Relaxed structures: BaMgGe

The outermost plane of Mg on both faces of a (100) film of BaMgGe was replaced by Ca, Ag or In. The film has 15 atoms in its cell. They relaxed, at the in-plane lattice that an earlier step gave it.

A (100) film of BaMgGe, about 12 Å thick, relaxed in PBEsol (GPAW):
15
Lattice="4.6329 0 0 0 7.8122 0 0 0 22.266" pbc="T T F"
Ba 2.316 5.119 6.417
Mg 0 0.325 6.487
Ge 2.316 1.654 6.609
Ge 0 6.097 8.676
Mg 2.316 7.768 8.766
Ba 0 2.626 8.879
Ge 2.316 1.472 11.133
Ba 2.316 5.099 11.133
Mg 0 7.72 11.133
Ba 0 2.626 13.387
Mg 2.316 7.768 13.5
Ge 0 6.097 13.59
Ge 2.316 1.654 15.657
Mg 0 0.325 15.779
Ba 2.316 5.119 15.849

A (100) film of BaMgGe, about 12 Å thick, with Ca for the outermost Mg, relaxed in PBEsol (GPAW):
15
Lattice="4.6329 0 0 0 7.8122 0 0 0 22.4315" pbc="T T F"
Ca 0 0.352 6.14
Ba 2.316 4.97 6.536
Ge 2.316 1.833 6.807
Ge 0 6.126 8.725
Mg 2.316 7.745 8.799
Ba 0 2.616 9.03
Ge 2.316 1.394 11.216
Ba 2.316 5.116 11.216
Mg 0 7.675 11.216
Ba 0 2.616 13.401
Mg 2.316 7.745 13.633
Ge 0 6.126 13.707
Ge 2.316 1.833 15.624
Ba 2.316 4.97 15.896
Ca 0 0.352 16.291

A (100) film of BaMgGe, about 12 Å thick, with Ag for the outermost Mg, relaxed in PBEsol (GPAW):
15
Lattice="4.6329 0 0 0 7.8122 0 0 0 22.4315" pbc="T T F"
Ba 2.316 5.544 6.406
Ge 2.316 1.345 6.585
Ag 0 0.122 6.926
Ba 0 2.677 8.788
Ge 0 6.076 8.88
Mg 2.316 7.774 8.983
Ge 2.316 1.578 11.216
Ba 2.316 5.028 11.216
Mg 0 7.787 11.216
Mg 2.316 7.774 13.448
Ba 0 2.677 13.643
Ge 0 6.076 13.552
Ag 0 0.122 15.505
Ge 2.316 1.345 15.846
Ba 2.316 5.544 16.026

A (100) film of BaMgGe, about 12 Å thick, with In for the outermost Mg, relaxed in PBEsol (GPAW):
15
Lattice="4.6329 0 0 0 7.8122 0 0 0 22.4315" pbc="T T F"
In 0 0.101 6.412
Ba 2.316 5.326 6.403
Ge 2.316 1.612 6.718
Ba 0 2.634 8.887
Ge 0 6.103 8.865
Mg 2.316 7.769 8.921
Ge 2.316 1.555 11.216
Ba 2.316 5.074 11.216
Mg 0 7.75 11.216
Ba 0 2.634 13.544
Mg 2.316 7.769 13.511
Ge 0 6.103 13.567
Ge 2.316 1.612 15.713
In 0 0.101 16.019
Ba 2.316 5.326 16.029
